Relaxed structures from a DFT study of Pt on Ge's site in GeSi (F-43m)

They can include metastable forms and reference structures, such as a clean host or a free molecule. Learned potentials proposed many of the starting structures, and made any amorphous part.

A periodic cell (Ge63PtSi64), relaxed in r2SCAN:
128
Lattice="-11.0936 0 11.0936 0 11.0936 11.0936 -11.0936 11.0936 0" pbc="T T T"
Ge -5.549 5.546 0.004
Pt -11.104 11.1 0.029
Ge -8.317 5.545 2.776
Si -9.709 9.71 4.145
Si -12.476 12.473 4.145
Si -4.156 4.158 4.153
Si -6.929 6.937 4.155
Ge -5.551 -0.001 5.55
Ge -8.319 2.772 5.547
Ge -2.768 2.769 5.537
Ge -11.087 5.543 5.548
Ge -5.544 5.545 5.541
Ge -0.004 5.548 5.55
Ge -8.323 8.32 5.536
Ge -11.093 11.089 5.538
Ge -8.32 13.866 5.544
Si -6.931 4.159 6.931
Si -9.706 6.936 6.932
Si -4.16 6.937 6.927
Si -12.481 9.709 6.931
Si -6.931 9.704 6.923
Si -15.254 12.481 6.927
Si -9.704 12.473 6.927
Si -12.481 15.25 6.931
Ge -11.092 2.762 8.333
Ge -5.547 2.772 8.319
Ge -13.867 5.547 8.322
Ge -8.32 5.546 8.317
Ge -2.777 5.545 8.313
Ge -16.644 8.319 8.326
Ge -11.094 8.323 8.317
Ge -5.545 8.321 8.316
Ge -13.868 11.098 8.317
Ge -8.316 11.087 8.314
Ge -11.091 13.861 8.313
Ge -5.542 13.865 8.324
Ge -8.324 16.634 8.324
Ge -11.094 19.421 8.336
Si -9.708 4.161 9.71
Si -12.48 6.938 9.705
Si -6.935 6.935 9.704
Si -15.253 9.71 9.704
Si -9.704 9.706 9.704
Si -4.152 9.705 9.706
Si -18.033 12.477 9.707
Si -12.478 12.48 9.705
Si -6.929 12.471 9.705
Si -9.71 15.245 9.709
Si -15.252 15.251 9.706
Si -12.483 18.021 9.706
Ge -8.326 2.768 11.095
Ge -5.549 5.544 11.087
Ge -11.092 5.554 11.093
Ge -13.868 8.324 11.092
Ge -8.317 8.323 11.094
Ge -16.642 11.093 11.092
Ge -11.091 11.091 11.091
Ge -5.538 11.089 11.094
Ge -13.868 13.863 11.093
Ge -8.314 13.862 11.09
Ge -11.093 16.638 11.094
Ge -13.863 19.41 11.096
Ge -8.338 19.424 11.091
Si -20.838 12.453 12.441
Si -12.442 20.815 12.438
Si -12.474 4.156 12.474
Si -15.252 6.934 12.476
Si -9.706 6.939 12.481
Si -18.037 9.71 12.475
Si -12.479 9.707 12.48
Si -6.932 9.709 12.481
Si -15.254 12.476 12.48
Si -9.705 12.48 12.477
Si -4.147 12.471 12.48
Si -12.476 15.245 12.477
Si -18.028 15.254 12.489
Si -6.933 15.25 12.481
Si -15.255 18.015 12.489
Si -9.706 18.024 12.481
Ge -13.862 5.546 13.861
Ge -8.319 5.552 13.87
Ge -16.641 8.323 13.859
Ge -11.092 8.324 13.87
Ge -5.549 8.315 13.866
Ge -19.424 11.102 13.851
Ge -13.868 11.089 13.868
Ge -8.32 11.095 13.867
Ge -22.178 13.863 13.858
Ge -16.64 13.864 13.867
Ge -11.094 13.86 13.869
Ge -5.541 13.861 13.862
Ge -13.866 16.627 13.867
Ge -11.098 19.41 13.86
Ge -13.852 22.168 13.853
Si -12.479 6.934 15.252
Si -15.257 9.706 15.255
Si -9.706 9.71 15.256
Si -18.026 12.483 15.253
Si -12.481 12.475 15.256
Si -6.931 12.479 15.253
Si -15.254 15.247 15.26
Si -9.706 15.25 15.252
Si -20.795 15.26 15.257
Si -18.027 18.028 15.263
Si -12.489 18.015 15.255
Si -15.257 20.786 15.256
Ge -13.862 8.324 16.64
Ge -8.327 8.319 16.647
Ge -16.637 11.096 16.642
Ge -11.093 11.093 16.645
Ge -13.863 13.862 16.647
Ge -16.641 16.635 16.644
Ge -13.866 19.409 16.642
Si -12.478 9.709 18.037
Si -15.249 12.482 18.033
Si -9.705 12.477 18.034
Si -18.027 15.25 18.03
Si -12.483 15.252 18.032
Si -20.8 18.026 18.037
Si -15.259 18.026 18.029
Si -18.036 20.794 18.037
Ge -13.85 11.099 19.43
Ge -19.436 22.18 19.436
Si -12.428 12.436 20.847
Si -15.251 15.254 20.8
Si -18.036 18.027 20.799
Si -20.868 20.845 20.86
Ge -13.852 13.852 22.183

A periodic cell (Ge63PtSi64, charge -2), relaxed in r2SCAN:
128
Lattice="-11.0936 0 11.0936 0 11.0936 11.0936 -11.0936 11.0936 0" pbc="T T T"
Ge -5.526 2.771 2.762
Ge -5.587 8.346 2.761
Ge -13.823 11.066 2.756
Si -9.719 9.715 4.15
Si -4.16 4.169 4.165
Si -6.944 6.943 4.163
Si -12.492 12.494 4.162
Ge -11.094 5.551 5.548
Ge -5.551 5.556 5.55
Ge -8.327 8.342 5.548
Ge -11.101 11.104 5.548
Ge -13.875 13.869 5.561
Si -6.943 4.169 6.936
Si -9.709 6.947 6.934
Si -4.158 6.942 6.938
Si -12.488 9.716 6.934
Si -6.924 9.715 6.939
Si -15.275 12.489 6.943
Si -9.706 12.485 6.935
Si -12.486 15.262 6.938
Ge -5.584 2.766 8.339
Ge -8.323 5.563 8.328
Ge -11.101 8.329 8.325
Ge -5.52 8.346 8.335
Ge -13.882 11.098 8.325
Ge -8.313 11.105 8.327
Ge -11.094 13.874 8.324
Ge -13.867 16.648 8.333
Si -9.709 4.163 9.702
Si -12.487 6.938 9.711
Si -6.919 6.947 9.707
Si -15.277 9.714 9.709
Si -9.703 9.713 9.71
Si -4.105 9.723 9.72
Si -18.093 12.472 9.711
Si -12.488 12.487 9.708
Si -6.913 12.486 9.712
Si -15.271 15.257 9.705
Si -9.702 15.262 9.707
Si -12.473 18.049 9.702
Ge -8.4 2.736 11.127
Ge -13.82 2.768 11.062
Ge -11.096 5.55 11.096
Ge -13.883 8.327 11.093
Ge -8.31 8.329 11.098
Ge -16.681 11.098 11.091
Ge -11.096 11.1 11.095
Ge -5.511 11.106 11.098
Ge -13.881 13.871 11.095
Ge -8.309 13.874 11.092
Ge -16.643 16.645 11.107
Ge -11.094 16.652 11.091
Ge -13.795 19.464 11.131
Si -21.011 12.47 12.444
Si -12.346 20.885 12.449
Si -12.492 4.173 12.492
Si -15.277 6.948 12.486
Si -9.704 6.938 12.479
Si -18.095 9.718 12.463
Si -12.488 9.71 12.48
Si -6.911 9.718 12.476
Si -15.277 12.479 12.473
Si -9.7 12.486 12.479
Si -4.108 12.488 12.48
Si -18.054 15.24 12.458
Si -12.483 15.261 12.476
Si -6.922 15.262 12.483
Si -15.23 18.046 12.461
Si -9.709 18.049 12.474
Ge -19.502 11.135 13.814
Ge -11.096 2.818 13.906
Ge -13.877 5.567 13.868
Ge -11.094 8.325 13.867
Ge -13.88 11.099 13.863
Ge -8.308 11.098 13.864
Ge -16.664 13.87 13.861
Ge -11.096 13.871 13.864
Ge -19.409 16.639 13.864
Ge -13.872 16.647 13.867
Ge -8.326 16.65 13.858
Ge -16.617 19.419 13.863
Ge -11.116 19.414 13.872
Si -18.055 12.466 15.232
Si -15.261 15.249 15.245
Si -18.018 18.035 15.237
Si -15.24 20.821 15.247
Si -12.485 6.945 15.259
Si -15.269 9.709 15.25
Si -9.702 9.712 15.251
Si -12.483 12.481 15.252
Si -6.921 12.489 15.251
Si -20.801 15.274 15.268
Si -9.705 15.259 15.251
Si -12.475 18.022 15.26
Ge -11.095 5.547 16.636
Ge -13.868 8.339 16.646
Ge -16.641 11.11 16.64
Ge -11.092 11.097 16.641
Ge -19.41 13.869 16.635
Ge -13.87 13.872 16.641
Ge -8.323 13.865 16.639
Ge -16.639 16.645 16.634
Ge -19.404 19.411 16.631
Ge -13.869 19.417 16.634
Ge -16.637 22.183 16.636
Si -12.469 9.709 18.042
Si -15.226 12.469 18.044
Si -9.705 12.48 18.037
Si -18.016 15.246 18.024
Si -12.475 15.262 18.02
Si -20.793 18.002 17.995
Si -15.254 18.034 18.026
Si -18.03 20.813 18.017
Ge -16.618 13.871 19.413
Ge -11.106 13.879 19.407
Ge -19.402 16.638 19.403
Ge -13.869 16.642 19.408
Ge -22.157 19.371 19.366
Ge -16.653 19.415 19.404
Ge -19.449 22.14 19.417
Ge -13.787 11.133 19.468
Si -15.237 15.253 20.812
Si -18.027 18.025 20.803
Si -20.891 20.783 20.779
Si -12.332 12.466 20.887
Ge -19.448 19.422 22.129
Pt -22.131 22.146 22.148
Ge -16.635 16.642 22.175

A periodic cell (Ge63PtSi64, charge -1, atomic moments summing to 0.5 μB), relaxed in r2SCAN:
128
Lattice="-11.0936 0 11.0936 0 11.0936 11.0936 -11.0936 11.0936 0" pbc="T T T"
Ge -2.771 5.541 2.768
Si -4.161 4.157 4.159
Si -6.937 6.934 4.158
Si -9.706 9.714 4.15
Si -12.479 12.486 4.151
Ge -5.548 5.546 5.547
Ge 0 5.55 5.549
Ge -13.864 8.323 5.539
Ge -8.325 8.322 5.545
Ge -11.095 11.097 5.541
Ge -5.548 11.098 5.548
Ge -13.865 13.865 5.547
Si -6.937 4.157 6.935
Si -9.707 6.929 6.934
Si -4.161 6.934 6.935
Si -12.479 9.709 6.931
Si -6.934 9.707 6.931
Si -15.258 12.482 6.934
Si -9.707 12.482 6.929
Si -12.483 15.257 6.934
Ge -8.329 5.536 8.327
Ge -11.095 8.319 8.319
Ge -5.547 8.323 8.323
Ge -13.87 11.094 8.319
Ge -8.319 11.096 8.319
Ge -16.65 13.861 8.328
Ge -11.094 13.868 8.319
Ge -13.864 16.646 8.326
Si -9.715 4.14 9.714
Si -12.481 6.929 9.706
Si -6.936 6.93 9.705
Si -15.258 9.709 9.708
Si -9.706 9.706 9.705
Si -4.15 9.712 9.701
Si -18.049 12.472 9.71
Si -12.482 12.481 9.706
Si -6.929 12.481 9.705
Si -15.257 15.255 9.706
Si -9.707 15.257 9.706
Si -12.474 18.045 9.704
Pt -11.061 0.022 11.07
Ge -11.097 5.541 11.095
Ge -5.546 5.551 11.096
Ge -13.87 8.319 11.093
Ge -8.32 8.319 11.094
Ge -2.74 8.359 11.1
Ge -16.651 11.093 11.095
Ge -11.095 11.092 11.093
Ge -5.539 11.097 11.092
Ge -19.444 13.837 11.114
Ge -13.869 13.868 11.094
Ge -8.32 13.868 11.091
Ge -11.094 16.648 11.091
Si -12.411 20.902 12.409
Si -12.48 4.144 12.478
Si -15.257 6.932 12.481
Si -9.708 6.93 12.479
Si -18.047 9.71 12.478
Si -12.483 9.705 12.482
Si -6.931 9.71 12.476
Si -20.869 12.433 12.468
Si -15.259 12.48 12.479
Si -9.707 12.481 12.479
Si -4.15 12.486 12.478
Si -18.033 15.249 12.475
Si -12.479 15.257 12.477
Si -6.935 15.257 12.48
Si -15.239 18.044 12.47
Si -9.707 18.047 12.472
Ge -11.102 19.453 13.833
Ge -13.849 22.181 13.848
Ge -16.647 8.325 13.861
Ge -11.094 8.318 13.868
Ge -5.54 8.324 13.862
Ge -19.425 11.115 13.86
Ge -13.87 11.095 13.868
Ge -8.32 11.094 13.867
Ge -22.168 13.869 13.87
Ge -16.643 13.872 13.867
Ge -11.096 13.868 13.867
Ge -5.548 13.865 13.863
Ge -19.411 16.638 13.868
Ge -8.328 16.647 13.861
Ge -13.864 16.651 13.862
Si -15.25 15.26 15.249
Si -18.023 18.03 15.249
Si -12.472 18.043 15.238
Si -15.248 20.806 15.246
Si -12.484 6.931 15.254
Si -15.259 9.707 15.254
Si -9.708 9.707 15.255
Si -18.025 12.482 15.253
Si -12.481 12.48 15.256
Si -6.935 12.482 15.256
Si -20.803 15.264 15.261
Si -9.708 15.257 15.254
Ge -13.866 8.323 16.642
Ge -11.095 11.093 16.646
Ge -5.545 11.092 16.636
Ge -19.412 13.871 16.636
Ge -13.869 13.871 16.642
Ge -8.329 13.863 16.645
Ge -16.639 16.642 16.639
Ge -11.098 16.645 16.637
Ge -19.411 19.412 16.639
Si -12.48 9.708 18.038
Si -15.253 12.48 18.025
Si -9.71 12.474 18.043
Si -12.477 15.248 18.03
Si -18.027 15.255 18.027
Si -20.801 18.026 18.022
Si -15.251 18.03 18.023
Si -18.026 20.8 18.025
Ge -13.857 11.112 19.421
Ge -11.112 13.837 19.439
Ge -16.636 13.87 19.411
Ge -19.412 16.644 19.411
Ge -13.869 16.637 19.409
Ge -22.166 19.418 19.411
Ge -16.64 19.412 19.411
Ge -19.427 22.161 19.423
Si -15.258 15.26 20.802
Si -18.027 18.028 20.801
Si -20.852 20.829 20.835
Si -12.455 12.421 20.863
Ge -13.862 13.86 22.165
Ge -16.643 16.642 22.184
Ge -19.422 19.424 22.161

A periodic cell (Ge63PtSi64, charge +1, atomic moments summing to 0.5 μB), relaxed in r2SCAN:
128
Lattice="-11.0936 0 11.0936 0 11.0936 11.0936 -11.0936 11.0936 0" pbc="T T T"
Pt -0.014 0.014 0.01
Ge -2.764 2.768 0.007
Ge -5.55 5.553 0.004
Ge -8.335 8.342 0.014
Ge -2.766 0.015 2.766
Ge -5.547 2.777 2.775
Ge -0.01 2.767 2.763
Ge -8.317 5.548 2.775
Ge -2.777 5.552 2.776
Ge -11.083 8.333 2.769
Ge -5.543 8.319 2.777
Ge -8.326 11.085 2.769
Si -4.16 4.163 4.16
Si -6.936 6.938 4.159
Si -9.707 9.711 4.168
Si -12.476 12.481 4.166
Ge -5.549 0.012 5.548
Ge -8.316 2.781 5.543
Ge -2.776 2.777 5.548
Ge -11.089 5.551 5.546
Ge -5.547 5.553 5.546
Ge -0.005 5.552 5.549
Ge -13.867 8.326 5.545
Ge -2.78 8.319 5.542
Ge -5.549 11.086 5.546
Ge -8.323 13.871 5.548
Ge -8.317 8.321 5.551
Ge -11.092 11.096 5.555
Si -6.933 4.165 6.934
Si -9.71 6.938 6.934
Si -4.16 6.938 6.935
Si -12.48 9.708 6.937
Si -6.938 9.714 6.938
Si -15.249 12.48 6.938
Si -9.707 12.485 6.938
Si -12.478 15.255 6.934
Ge -8.333 0.025 8.331
Ge -11.083 2.772 8.324
Ge -5.544 2.779 8.316
Ge -2.776 5.548 8.318
Ge -13.866 5.55 8.32
Ge -8.318 5.554 8.318
Ge -16.646 8.329 8.322
Ge -11.094 8.323 8.322
Ge -5.551 8.322 8.317
Ge -0.016 8.342 8.332
Ge -13.863 11.095 8.325
Ge -8.324 11.098 8.324
Ge -2.77 11.086 8.322
Ge -11.092 13.873 8.323
Ge -5.55 13.871 8.321
Ge -8.323 16.647 8.322
Si -9.708 4.17 9.707
Si -12.482 6.938 9.706
Si -6.933 6.939 9.709
Si -15.252 9.708 9.708
Si -9.709 9.71 9.708
Si -4.167 9.712 9.706
Si -18.018 12.484 9.712
Si -12.479 12.487 9.708
Si -6.938 12.486 9.707
Si -15.253 15.256 9.71
Si -9.709 15.261 9.708
Si -12.481 18.031 9.708
Ge -8.326 2.772 11.082
Ge -11.095 5.552 11.093
Ge -5.547 5.551 11.09
Ge -13.866 8.323 11.095
Ge -8.323 8.323 11.093
Ge -2.769 8.334 11.083
Ge -16.634 11.095 11.097
Ge -11.095 11.098 11.093
Ge -5.554 11.097 11.091
Ge -13.865 13.872 11.096
Ge -8.324 13.873 11.092
Ge -11.094 16.648 11.094
Si -20.82 12.456 12.449
Si -12.48 4.168 12.479
Si -15.254 6.937 12.478
Si -9.707 6.936 12.479
Si -18.02 9.711 12.483
Si -12.479 9.709 12.479
Si -6.936 9.709 12.479
Si -15.251 12.486 12.481
Si -9.709 12.486 12.478
Si -4.165 12.481 12.475
Si -18.028 15.257 12.485
Si -12.48 15.262 12.479
Si -6.934 15.255 12.477
Si -15.252 18.035 12.485
Si -9.708 18.031 12.482
Si -12.451 20.831 12.451
Ge -8.322 5.549 13.865
Ge -11.094 8.322 13.865
Ge -5.546 8.326 13.866
Ge -13.865 11.097 13.863
Ge -8.325 11.096 13.862
Ge -16.641 13.872 13.864
Ge -11.096 13.873 13.863
Ge -13.868 16.646 13.866
Si -15.251 9.714 15.249
Si -12.481 12.486 15.248
Si -6.938 12.481 15.248
Si -12.479 6.937 15.253
Si -9.709 9.71 15.251
Si -18.028 12.495 15.253
Si -20.794 15.256 15.252
Si -15.257 15.26 15.254
Si -9.711 15.257 15.251
Si -18.029 18.033 15.256
Si -12.488 18.034 15.251
Si -15.253 20.803 15.253
Ge -8.324 8.329 16.644
Ge -11.097 11.098 16.632
Ge -13.866 13.871 16.637
Ge -16.641 16.647 16.64
Si -12.483 9.712 18.016
Si -15.256 12.495 18.025
Si -9.712 12.486 18.016
Si -18.027 15.262 18.025
Si -12.488 15.257 18.025
Si -20.797 18.039 18.034
Si -15.257 18.033 18.027
Si -18.034 20.807 18.032
Si -12.452 12.458 20.816
Si -15.254 15.258 20.792
Si -18.036 18.04 20.796
Si -20.841 20.855 20.839

A periodic cell (Ge26PtSi27, charge +2), relaxed in HSE06:
54
Lattice="-8.3202 0 8.3202 0 8.3202 8.3202 -8.3202 8.3202 0" pbc="T T T"
Ge -2.754 2.764 0.045
Ge -5.542 5.548 0.031
Ge -2.792 0.057 2.796
Ge -5.542 2.795 2.769
Ge -0.058 2.774 2.769
Ge -8.289 5.545 2.794
Ge -2.787 5.557 2.778
Ge -5.556 8.319 2.771
Si -4.16 4.171 4.159
Si -6.932 6.952 4.175
Si -9.706 9.711 4.198
Ge -5.529 0.057 5.524
Ge -2.779 2.794 5.549
Ge -0.039 5.546 5.528
Ge -5.534 5.558 5.539
Ge -8.263 2.768 5.555
Ge -11.078 5.543 5.562
Ge -8.319 8.316 5.564
Ge -5.554 11.081 5.555
Si -6.93 4.191 6.933
Si -9.707 6.942 6.944
Si -4.163 6.953 6.928
Si -12.455 9.711 6.938
Si -6.937 9.708 6.941
Si -9.698 12.473 6.94
Ge -5.56 2.768 8.273
Ge -8.318 5.557 8.32
Ge -2.78 5.55 8.284
Ge -11.091 8.318 8.328
Ge -5.549 8.319 8.315
Ge -8.318 11.09 8.321
Pt -8.316 16.573 8.326
Si -9.709 4.193 9.705
Si -6.932 6.941 9.697
Si -12.48 6.95 9.71
Si -15.292 9.683 9.686
Si -9.703 9.709 9.699
Si -4.184 9.713 9.702
Si -12.486 12.464 9.732
Si -6.944 12.478 9.703
Si -9.726 15.249 9.744
Ge -5.559 5.544 11.08
Ge -8.319 8.319 11.076
Ge -11.085 11.079 11.089
Si -6.932 9.713 12.443
Si -9.708 6.953 12.461
Si -12.479 9.723 12.483
Si -15.231 12.461 12.469
Si -9.726 12.457 12.497
Si -12.479 15.206 12.482
Ge -11.08 8.318 13.87
Si -12.469 12.463 15.233
Si -15.237 15.252 15.217
Si -9.661 9.674 15.282

A periodic cell (Ge26PtSi27, charge +1, net moment 1 μB), relaxed in HSE06:
54
Lattice="-8.3202 0 8.3202 0 8.3202 8.3202 -8.3202 8.3202 0" pbc="T T T"
Ge -2.776 0.059 2.778
Ge -5.552 2.788 2.767
Ge -2.769 5.526 2.77
Ge -8.304 5.567 2.777
Ge -5.505 8.297 2.82
Ge -8.329 11.069 2.765
Si -4.159 4.159 4.16
Si -6.926 6.935 4.182
Si -9.695 9.715 4.189
Ge -5.545 0.059 5.542
Ge -2.811 8.303 5.505
Ge -2.767 2.79 5.554
Ge -11.087 5.545 5.556
Ge -5.548 5.526 5.553
Ge -8.314 8.313 5.564
Ge -5.552 11.091 5.555
Si -6.941 4.142 6.937
Si -9.7 6.931 6.944
Si -4.174 6.939 6.924
Si -12.455 9.715 6.944
Si -6.938 9.715 6.943
Si -9.701 12.495 6.94
Pt -8.327 0.064 8.315
Ge -8.32 5.527 8.32
Ge -13.871 5.574 8.336
Ge -2.761 5.581 8.304
Ge -11.084 8.313 8.326
Ge -5.554 8.313 8.316
Ge -13.883 11.062 8.312
Ge -8.318 11.104 8.323
Ge -2.764 11.069 8.319
Si -9.703 4.142 9.698
Si -12.464 6.936 9.716
Si -6.94 6.931 9.697
Si -15.229 9.595 9.748
Si -9.701 9.714 9.699
Si -4.181 9.718 9.694
Si -12.479 12.476 9.718
Si -6.936 12.497 9.704
Si -9.663 15.306 9.697
Ge -5.553 5.545 11.085
Ge -8.323 8.314 11.079
Ge -11.084 11.091 11.088
Si -9.714 6.939 12.46
Si -12.479 9.731 12.48
Si -6.946 9.719 12.455
Si -15.242 12.478 12.482
Si -9.717 12.482 12.48
Si -12.48 15.23 12.481
Ge -8.338 5.576 13.872
Ge -8.32 11.076 13.868
Si -9.737 9.626 15.205
Si -12.481 12.479 15.245
Si -15.277 15.307 15.285

A periodic cell (Ge26PtSi27), relaxed in HSE06:
54
Lattice="-8.3202 0 8.3202 0 8.3202 8.3202 -8.3202 8.3202 0" pbc="T T T"
Ge -2.756 0.06 2.756
Ge -2.75 5.488 2.756
Ge -8.322 5.602 2.756
Ge -8.278 11.035 2.764
Ge -5.445 8.272 2.878
Si -4.16 4.144 4.159
Si -6.914 6.916 4.193
Si -9.69 9.719 4.185
Ge -11.096 5.551 5.547
Ge -2.864 8.277 5.454
Ge -5.567 0.06 5.562
Ge -5.562 5.487 5.572
Ge -8.31 8.308 5.561
Ge -11.08 11.108 5.563
Ge -5.553 11.107 5.558
Si -6.954 4.085 6.945
Si -9.694 6.921 6.945
Si -4.185 6.922 6.921
Si -6.939 9.721 6.943
Si -9.701 12.518 6.938
Si -12.459 9.716 6.952
Pt -8.333 0.22 8.311
Ge -8.321 5.498 8.32
Ge -13.893 5.609 8.318
Ge -2.738 5.612 8.323
Ge -11.08 8.306 8.329
Ge -5.558 8.308 8.316
Ge -8.317 11.118 8.324
Ge -13.889 11.028 8.359
Si -9.594 15.38 9.635
Si -9.692 4.084 9.69
Si -12.45 6.918 9.726
Si -6.945 6.918 9.694
Si -9.7 9.72 9.701
Si -4.174 9.724 9.681
Si -12.475 12.491 9.705
Si -6.934 12.521 9.706
Si -15.173 9.488 9.809
Ge -5.544 5.55 11.095
Ge -8.324 8.308 11.08
Ge -11.083 11.108 11.086
Ge -5.559 11.104 11.078
Si -9.72 6.922 12.453
Si -6.957 9.726 12.461
Si -12.475 9.751 12.484
Si -15.253 12.494 12.49
Si -9.707 12.507 12.465
Si -12.48 15.261 12.481
Ge -8.316 5.609 13.894
Ge -8.378 11.056 13.861
Si -9.797 9.549 15.14
Si -12.493 12.502 15.257
Si -15.34 15.382 15.354
Ge -11.086 11.048 16.585

A periodic cell (Ge26PtSi27, charge -1, net moment 1 μB), relaxed in HSE06:
54
Lattice="-8.3202 0 8.3202 0 8.3202 8.3202 -8.3202 8.3202 0" pbc="T T T"
Ge -2.705 0.02 2.712
Ge -2.754 5.511 2.755
Ge -5.495 8.315 2.82
Si -4.155 4.149 4.157
Si -6.912 6.92 4.158
Si -9.68 9.715 4.157
Ge -8.306 8.303 5.545
Ge -11.088 11.078 5.548
Ge -5.603 0.018 5.601
Ge -5.552 5.512 5.562
Si -6.938 4.103 6.936
Si -9.695 6.924 6.938
Si -4.148 6.923 6.918
Si -6.927 9.709 6.931
Si -9.707 12.485 6.924
Si -12.482 9.712 6.952
Pt -8.325 0.182 8.307
Ge -8.313 5.51 8.317
Ge -11.09 8.303 8.326
Ge -5.537 8.304 8.31
Ge -8.313 11.098 8.319
Ge -11.047 13.899 8.327
Ge -13.871 11.063 8.37
Si -9.539 15.314 9.578
Si -9.694 4.104 9.693
Si -12.479 6.92 9.718
Si -6.933 6.925 9.697
Si -9.701 9.709 9.704
Si -4.146 9.715 9.68
Si -12.465 12.498 9.703
Si -6.921 12.49 9.711
Si -15.216 9.58 9.759
Ge -8.321 8.304 11.092
Ge -16.584 11.071 11.091
Ge -11.088 11.099 11.092
Ge -5.541 11.077 11.086
Ge -13.854 13.872 11.098
Ge -8.323 13.888 11.068
Si -9.716 6.922 12.477
Si -12.473 9.716 12.478
Si -6.95 9.717 12.48
Si -15.247 12.498 12.49
Si -9.702 12.503 12.464
Si -12.473 15.281 12.477
Ge -11.131 8.319 13.817
Ge -13.858 11.098 13.865
Ge -8.372 11.079 13.855
Ge -16.629 13.893 13.893
Ge -11.096 13.872 13.858
Si -9.745 9.617 15.186
Si -12.487 12.502 15.254
Si -15.393 15.313 15.394
Ge -11.087 11.072 16.578
Ge -13.896 13.896 16.626

A periodic cell (Ge26PtSi27, charge -2), relaxed in HSE06:
54
Lattice="-8.3202 0 8.3202 0 8.3202 8.3202 -8.3202 8.3202 0" pbc="T T T"
Si -6.922 6.937 4.131
Si -9.684 9.717 4.134
Si -4.162 4.161 4.158
Ge -8.314 8.309 5.534
Ge -11.113 11.054 5.533
Ge -5.548 5.55 5.551
Ge -8.321 13.853 5.567
Si -6.931 4.147 6.934
Si -9.708 6.938 6.934
Si -4.125 6.938 6.922
Si -6.923 9.704 6.926
Si -9.725 12.449 6.915
Si -12.515 9.713 6.958
Pt -8.316 0.115 8.323
Ge -8.319 5.538 8.322
Ge -11.111 8.309 8.327
Ge -5.529 8.309 8.315
Ge -8.32 11.077 8.319
Ge -11.056 13.863 8.326
Ge -5.585 13.864 8.308
Ge -13.868 11.108 8.378
Si -9.503 15.227 9.527
Si -9.708 4.147 9.707
Si -12.521 6.939 9.715
Si -6.93 6.939 9.708
Si -15.284 9.684 9.702
Si -9.716 9.704 9.715
Si -4.125 9.713 9.685
Si -12.466 12.504 9.71
Si -6.919 12.454 9.722
Ge -10.988 16.624 10.997
Ge -11.097 5.55 11.084
Ge -8.325 8.309 11.107
Ge -13.882 8.373 11.084
Ge -16.59 11.118 11.103
Ge -11.104 11.092 11.109
Ge -5.532 11.055 11.103
Ge -13.851 13.879 11.107
Ge -8.325 13.856 11.072
Si -9.721 6.935 12.505
Si -12.479 9.681 12.482
Si -6.954 9.716 12.506
Si -15.247 12.504 12.493
Si -9.706 12.499 12.473
Si -12.477 15.302 12.484
Ge -11.078 8.371 13.876
Ge -13.851 11.093 13.857
Ge -8.369 11.109 13.865
Ge -11.104 13.873 13.858
Ge -13.969 16.624 13.966
Si -9.672 9.676 15.265
Si -12.488 12.501 15.258
Si -15.459 15.226 15.431
Ge -11.086 11.101 16.585

A periodic cell (Ge26PtSi27, charge +2), relaxed in DD-RSH-CAM:
54
Lattice="-8.3202 0 8.3202 0 8.3202 8.3202 -8.3202 8.3202 0" pbc="T T T"
Ge -2.748 2.76 0.041
Ge -5.545 5.552 0.027
Ge -2.792 0.056 2.796
Ge -5.542 2.796 2.766
Ge -0.058 2.771 2.767
Ge -8.291 5.546 2.796
Ge -2.788 5.558 2.777
Ge -5.56 8.322 2.769
Si -4.16 4.171 4.16
Si -6.932 6.953 4.175
Si -9.707 9.712 4.198
Ge -5.529 0.056 5.524
Ge -0.036 5.548 5.527
Ge -5.533 5.559 5.539
Ge -8.262 2.765 5.557
Ge -2.779 2.795 5.552
Ge -11.078 5.541 5.564
Ge -8.319 8.317 5.564
Ge -5.553 11.081 5.555
Si -6.929 4.192 6.933
Si -9.707 6.942 6.945
Si -4.16 6.954 6.928
Si -12.456 9.711 6.939
Si -6.937 9.708 6.942
Si -9.697 12.476 6.94
Ge -5.566 2.764 8.277
Ge -8.318 5.556 8.32
Ge -2.777 5.554 8.288
Ge -11.093 8.318 8.328
Ge -5.547 8.319 8.314
Ge -8.318 11.091 8.321
Pt -8.316 16.569 8.327
Si -9.71 4.193 9.705
Si -6.932 6.942 9.697
Si -12.484 6.951 9.71
Si -15.302 9.676 9.681
Si -9.703 9.709 9.699
Si -4.182 9.713 9.701
Si -12.486 12.463 9.729
Si -6.945 12.481 9.702
Si -9.72 15.255 9.744
Ge -5.56 5.543 11.079
Ge -8.319 8.318 11.076
Ge -11.085 11.079 11.09
Si -6.931 9.714 12.442
Si -9.709 6.953 12.462
Si -12.479 9.721 12.483
Si -15.233 12.459 12.467
Si -9.725 12.455 12.499
Si -12.479 15.206 12.482
Ge -11.076 8.322 13.873
Si -12.469 12.462 15.237
Si -15.243 15.259 15.218
Si -9.649 9.667 15.286
